Relaxed structures: SrAg3Al2

A uniaxial stress strained SrAg3Al2 along [0001]. Positive strain is tensile. Indices refer to the conventional cell of the ordered crystal (P6/mmm). The atoms and the rest of the lattice relaxed, so that the only stress is the imposed one.

SrAg3Al2 (P6/mmm), relaxed in PBEsol (our DFT code):
{"group": "P6/mmm", "cell": {"a": 5.738, "c": 4.232}, "sites": [["Ag", "3g", 0, 0.5, 0.5], ["Al", "2c", "1/3", "2/3", 0], ["Sr", "1a", 0, 0, 0]]}

SrAg3Al2 (P6/mmm), relaxed in AM05 (VASP):
{"group": "P6/mmm", "cell": {"a": 5.733, "c": 4.248}, "sites": [["Ag", "3g", 0, 0.5, 0.5], ["Al", "2c", "1/3", "2/3", 0], ["Sr", "1a", 0, 0, 0]]}

SrAg3Al2 (P6/mmm), relaxed in r2SCAN+rVV10 (our DFT code):
{"group": "P6/mmm", "cell": {"a": 5.761, "c": 4.256}, "sites": [["Ag", "3g", 0, 0.5, 0.5], ["Al", "2c", "1/3", "2/3", 0], ["Sr", "1a", 0, 0, 0]]}

SrAg3Al2 (P6/mmm), relaxed in HSE06 (our DFT code):
{"group": "P6/mmm", "cell": {"a": 5.817, "c": 4.304}, "sites": [["Ag", "3g", 0, 0.5, 0.5], ["Al", "2c", "1/3", "2/3", 0], ["Sr", "1a", 0, 0, 0]]}

SrAg3Al2 (P6/mmm), -3% uniaxial strain along [0001], relaxed in r2SCAN (our DFT code):
{"group": "P6/mmm", "cell": {"a": 5.868, "c": 4.138}, "sites": [["Ag", "3g", 0, 0.5, 0.5], ["Al", "2c", "1/3", "2/3", 0], ["Sr", "1a", 0, 0, 0]]}

SrAg3Al2 (P6/mmm), -3% uniaxial strain along [0001], relaxed in PBEsol (our DFT code):
{"group": "P6/mmm", "cell": {"a": 5.818, "c": 4.106}, "sites": [["Ag", "3g", 0, 0.5, 0.5], ["Al", "2c", "1/3", "2/3", 0], ["Sr", "1a", 0, 0, 0]]}

SrAg3Al2 (P6/mmm), -3% uniaxial strain along [0001], relaxed in AM05 (VASP):
{"group": "P6/mmm", "cell": {"a": 5.807, "c": 4.121}, "sites": [["Ag", "3g", 0, 0.5, 0.5], ["Al", "2c", "1/3", "2/3", 0], ["Sr", "1a", 0, 0, 0]]}

SrAg3Al2 (P6/mmm), -3% uniaxial strain along [0001], relaxed in r2SCAN+rVV10 (our DFT code):
{"group": "P6/mmm", "cell": {"a": 5.836, "c": 4.129}, "sites": [["Ag", "3g", 0, 0.5, 0.5], ["Al", "2c", "1/3", "2/3", 0], ["Sr", "1a", 0, 0, 0]]}

SrAg3Al2 (P6/mmm), -3% uniaxial strain along [0001], relaxed in HSE06 (our DFT code):
{"group": "P6/mmm", "cell": {"a": 5.875, "c": 4.174}, "sites": [["Ag", "3g", 0, 0.5, 0.5], ["Al", "2c", "1/3", "2/3", 0], ["Sr", "1a", 0, 0, 0]]}

SrAg3Al2 (P6/mmm), -1.5% uniaxial strain along [0001], relaxed in r2SCAN (our DFT code):
{"group": "P6/mmm", "cell": {"a": 5.821, "c": 4.202}, "sites": [["Ag", "3g", 0, 0.5, 0.5], ["Al", "2c", "1/3", "2/3", 0], ["Sr", "1a", 0, 0, 0]]}

SrAg3Al2 (P6/mmm), -1.5% uniaxial strain along [0001], relaxed in PBEsol (our DFT code):
{"group": "P6/mmm", "cell": {"a": 5.77, "c": 4.169}, "sites": [["Ag", "3g", 0, 0.5, 0.5], ["Al", "2c", "1/3", "2/3", 0], ["Sr", "1a", 0, 0, 0]]}

SrAg3Al2 (P6/mmm), -1.5% uniaxial strain along [0001], relaxed in AM05 (VASP):
{"group": "P6/mmm", "cell": {"a": 5.765, "c": 4.184}, "sites": [["Ag", "3g", 0, 0.5, 0.5], ["Al", "2c", "1/3", "2/3", 0], ["Sr", "1a", 0, 0, 0]]}

SrAg3Al2 (P6/mmm), -1.5% uniaxial strain along [0001], relaxed in r2SCAN+rVV10 (our DFT code):
{"group": "P6/mmm", "cell": {"a": 5.791, "c": 4.193}, "sites": [["Ag", "3g", 0, 0.5, 0.5], ["Al", "2c", "1/3", "2/3", 0], ["Sr", "1a", 0, 0, 0]]}

SrAg3Al2 (P6/mmm), -1.5% uniaxial strain along [0001], relaxed in HSE06 (our DFT code):
{"group": "P6/mmm", "cell": {"a": 5.843, "c": 4.238}, "sites": [["Ag", "3g", 0, 0.5, 0.5], ["Al", "2c", "1/3", "2/3", 0], ["Sr", "1a", 0, 0, 0]]}

SrAg3Al2 (P6/mmm), +1.5% uniaxial strain along [0001], relaxed in r2SCAN (our DFT code):
{"group": "P6/mmm", "cell": {"a": 5.762, "c": 4.33}, "sites": [["Ag", "3g", 0, 0.5, 0.5], ["Al", "2c", "1/3", "2/3", 0], ["Sr", "1a", 0, 0, 0]]}

SrAg3Al2 (P6/mmm), +1.5% uniaxial strain along [0001], relaxed in PBEsol (our DFT code):
{"group": "P6/mmm", "cell": {"a": 5.711, "c": 4.296}, "sites": [["Ag", "3g", 0, 0.5, 0.5], ["Al", "2c", "1/3", "2/3", 0], ["Sr", "1a", 0, 0, 0]]}

SrAg3Al2 (P6/mmm), +1.5% uniaxial strain along [0001], relaxed in AM05 (VASP):
{"group": "P6/mmm", "cell": {"a": 5.706, "c": 4.312}, "sites": [["Ag", "3g", 0, 0.5, 0.5], ["Al", "2c", "1/3", "2/3", 0], ["Sr", "1a", 0, 0, 0]]}

SrAg3Al2 (P6/mmm), +1.5% uniaxial strain along [0001], relaxed in r2SCAN+rVV10 (our DFT code):
{"group": "P6/mmm", "cell": {"a": 5.733, "c": 4.32}, "sites": [["Ag", "3g", 0, 0.5, 0.5], ["Al", "2c", "1/3", "2/3", 0], ["Sr", "1a", 0, 0, 0]]}

SrAg3Al2 (P6/mmm), +1.5% uniaxial strain along [0001], relaxed in HSE06 (our DFT code):
{"group": "P6/mmm", "cell": {"a": 5.8, "c": 4.367}, "sites": [["Ag", "3g", 0, 0.5, 0.5], ["Al", "2c", "1/3", "2/3", 0], ["Sr", "1a", 0, 0, 0]]}

SrAg3Al2 (P6/mmm), +3% uniaxial strain along [0001], relaxed in r2SCAN (our DFT code):
{"group": "P6/mmm", "cell": {"a": 5.738, "c": 4.394}, "sites": [["Ag", "3g", 0, 0.5, 0.5], ["Al", "2c", "1/3", "2/3", 0], ["Sr", "1a", 0, 0, 0]]}

SrAg3Al2 (P6/mmm), +3% uniaxial strain along [0001], relaxed in PBEsol (our DFT code):
{"group": "P6/mmm", "cell": {"a": 5.686, "c": 4.359}, "sites": [["Ag", "3g", 0, 0.5, 0.5], ["Al", "2c", "1/3", "2/3", 0], ["Sr", "1a", 0, 0, 0]]}

SrAg3Al2 (P6/mmm), +3% uniaxial strain along [0001], relaxed in AM05 (VASP):
{"group": "P6/mmm", "cell": {"a": 5.681, "c": 4.375}, "sites": [["Ag", "3g", 0, 0.5, 0.5], ["Al", "2c", "1/3", "2/3", 0], ["Sr", "1a", 0, 0, 0]]}

SrAg3Al2 (P6/mmm), +3% uniaxial strain along [0001], relaxed in r2SCAN+rVV10 (our DFT code):
{"group": "P6/mmm", "cell": {"a": 5.709, "c": 4.384}, "sites": [["Ag", "3g", 0, 0.5, 0.5], ["Al", "2c", "1/3", "2/3", 0], ["Sr", "1a", 0, 0, 0]]}

SrAg3Al2 (P6/mmm), +3% uniaxial strain along [0001], relaxed in HSE06 (our DFT code):
{"group": "P6/mmm", "cell": {"a": 5.778, "c": 4.432}, "sites": [["Ag", "3g", 0, 0.5, 0.5], ["Al", "2c", "1/3", "2/3", 0], ["Sr", "1a", 0, 0, 0]]}

SrAg3Al2 (P6/mmm), +3% uniaxial strain along [0001], other dimensions held, relaxed in r2SCAN (our DFT code):
{"group": "P6/mmm", "cell": {"a": 5.792, "c": 4.394}, "sites": [["Ag", "3g", 0, 0.5, 0.5], ["Al", "2c", "1/3", "2/3", 0], ["Sr", "1a", 0, 0, 0]]}

SrAg3Al2 (P6/mmm), +3% uniaxial strain along [0001], other dimensions held, relaxed in PBEsol (our DFT code):
{"group": "P6/mmm", "cell": {"a": 5.738, "c": 4.359}, "sites": [["Ag", "3g", 0, 0.5, 0.5], ["Al", "2c", "1/3", "2/3", 0], ["Sr", "1a", 0, 0, 0]]}

SrAg3Al2 (P6/mmm), +3% uniaxial strain along [0001], other dimensions held, relaxed in AM05 (VASP):
{"group": "P6/mmm", "cell": {"a": 5.733, "c": 4.375}, "sites": [["Ag", "3g", 0, 0.5, 0.5], ["Al", "2c", "1/3", "2/3", 0], ["Sr", "1a", 0, 0, 0]]}

SrAg3Al2 (P6/mmm), +3% uniaxial strain along [0001], other dimensions held, relaxed in r2SCAN+rVV10 (our DFT code):
{"group": "P6/mmm", "cell": {"a": 5.761, "c": 4.384}, "sites": [["Ag", "3g", 0, 0.5, 0.5], ["Al", "2c", "1/3", "2/3", 0], ["Sr", "1a", 0, 0, 0]]}

SrAg3Al2 (P6/mmm), +3% uniaxial strain along [0001], other dimensions held, relaxed in HSE06 (our DFT code):
{"group": "P6/mmm", "cell": {"a": 5.818, "c": 4.432}, "sites": [["Ag", "3g", 0, 0.5, 0.5], ["Al", "2c", "1/3", "2/3", 0], ["Sr", "1a", 0, 0, 0]]}
